Relaxed structures: Y5RhAu4

One point defect at a time was put into Y5RhAu4: Y vacancy (site 2 of 3); Y-on-Au antisite (8-fold site). The perfect cell has 40 atoms. Its lattice was held, and the atoms relaxed.

Y5RhAu4 (P4/mmm), relaxed in PBEsol:
{"group": "P4/mmm", "cell": {"a": 3.518, "c": 17.595}, "sites": [["Au", "2h", 0.5, 0.5, 0.1014], ["Au", "2h", 0.5, 0.5, 0.3061], ["Rh", "1d", 0.5, 0.5, 0.5], ["Y", "1a", 0, 0, 0], ["Y", "2g", 0, 0, 0.2047], ["Y", "2g", 0, 0, 0.4076]]}

A neutral Y vacancy (site 2 of 3) in Y5RhAu4 (P4/mmm), 40-atom cell, relaxed in r2SCAN:
{"group": "I4mm", "cell": {"a": 7.108, "c": 35.513}, "sites": [["Au", "8c", 0.2267, 0.2267, 0.5481], ["Au", "8c", 0.2328, 0.2328, 0.951], ["Au", "8c", 0.2346, 0.2346, 0.6546], ["Au", "8c", 0.2451, 0.2451, 0.3471], ["Rh", "8c", 0.2472, 0.2472, 0.2494], ["Y", "2a", 0, 0, 0.0116], ["Y", "2a", 0, 0, 0.1976], ["Y", "2a", 0, 0, 0.2937], ["Y", "2a", 0, 0, 0.3975], ["Y", "2a", 0, 0, 0.4949], ["Y", "2a", 0, 0, 0.6023], ["Y", "2a", 0, 0, 0.7058], ["Y", "2a", 0, 0, 0.7972], ["Y", "2a", 0, 0, 0.8977], ["Y", "4b", 0, 0.5, 0.1011], ["Y", "4b", 0, 0.5, 0.204], ["Y", "4b", 0, 0.5, 0.2964], ["Y", "4b", 0, 0.5, 0.3984], ["Y", "4b", 0, 0.5, 0.4997]]}

A neutral Y vacancy (site 2 of 3) in Y5RhAu4 (P4/mmm), 40-atom cell, relaxed in PBEsol:
{"group": "I4mm", "cell": {"a": 7.036, "c": 35.191}, "sites": [["Au", "8c", 0.2249, 0.2249, 0.5481], ["Au", "8c", 0.2293, 0.2293, 0.9512], ["Au", "8c", 0.2366, 0.2366, 0.6544], ["Au", "8c", 0.2437, 0.2437, 0.3469], ["Rh", "8c", 0.2477, 0.2477, 0.2494], ["Y", "2a", 0, 0, 0.0127], ["Y", "2a", 0, 0, 0.1978], ["Y", "2a", 0, 0, 0.2936], ["Y", "2a", 0, 0, 0.3977], ["Y", "2a", 0, 0, 0.494], ["Y", "2a", 0, 0, 0.6027], ["Y", "2a", 0, 0, 0.7054], ["Y", "2a", 0, 0, 0.7969], ["Y", "2a", 0, 0, 0.8969], ["Y", "4b", 0, 0.5, 0.1011], ["Y", "4b", 0, 0.5, 0.2038], ["Y", "4b", 0, 0.5, 0.2963], ["Y", "4b", 0, 0.5, 0.3988], ["Y", "4b", 0, 0.5, 0.4998]]}

A neutral Y-on-Au antisite (8-fold site) in Y5RhAu4 (P4/mmm), 40-atom cell, relaxed in r2SCAN:
{"group": "I4mm", "cell": {"a": 7.108, "c": 35.513}, "sites": [["Au", "2a", 0, 0, 0.0941], ["Au", "2a", 0, 0, 0.2086], ["Au", "2a", 0, 0, 0.3917], ["Au", "2a", 0, 0, 0.5999], ["Au", "2a", 0, 0, 0.6927], ["Au", "2a", 0, 0, 0.8002], ["Au", "2a", 0, 0, 0.9097], ["Au", "4b", 0, 0.5, 0.0967], ["Au", "4b", 0, 0.5, 0.1965], ["Au", "4b", 0, 0.5, 0.3003], ["Au", "4b", 0, 0.5, 0.4058], ["Rh", "2a", 0, 0, 0.0001], ["Rh", "2a", 0, 0, 0.5013], ["Rh", "4b", 0, 0.5, 0.0006], ["Y", "2a", 0, 0, 0.3019], ["Y", "8c", 0.2374, 0.2374, 0.855], ["Y", "8c", 0.2401, 0.2401, 0.7471], ["Y", "8c", 0.2451, 0.2451, 0.1464], ["Y", "8c", 0.2462, 0.2462, 0.4551], ["Y", "8c", 0.2492, 0.2492, 0.5464]]}

A neutral Y-on-Au antisite (8-fold site) in Y5RhAu4 (P4/mmm), 40-atom cell, relaxed in PBEsol:
{"group": "I4mm", "cell": {"a": 7.036, "c": 35.191}, "sites": [["Au", "2a", 0, 0, 0.0939], ["Au", "2a", 0, 0, 0.2071], ["Au", "2a", 0, 0, 0.3939], ["Au", "2a", 0, 0, 0.5996], ["Au", "2a", 0, 0, 0.6926], ["Au", "2a", 0, 0, 0.8004], ["Au", "2a", 0, 0, 0.9095], ["Au", "4b", 0, 0.5, 0.0967], ["Au", "4b", 0, 0.5, 0.1967], ["Au", "4b", 0, 0.5, 0.3006], ["Au", "4b", 0, 0.5, 0.4056], ["Rh", "2a", 0, 0, 0], ["Rh", "2a", 0, 0, 0.5012], ["Rh", "4b", 0, 0.5, 0.0005], ["Y", "2a", 0, 0, 0.3015], ["Y", "8c", 0.2387, 0.2387, 0.8547], ["Y", "8c", 0.2407, 0.2407, 0.7474], ["Y", "8c", 0.2449, 0.2449, 0.1466], ["Y", "8c", 0.2462, 0.2462, 0.455], ["Y", "8c", 0.2489, 0.2489, 0.5463]]}
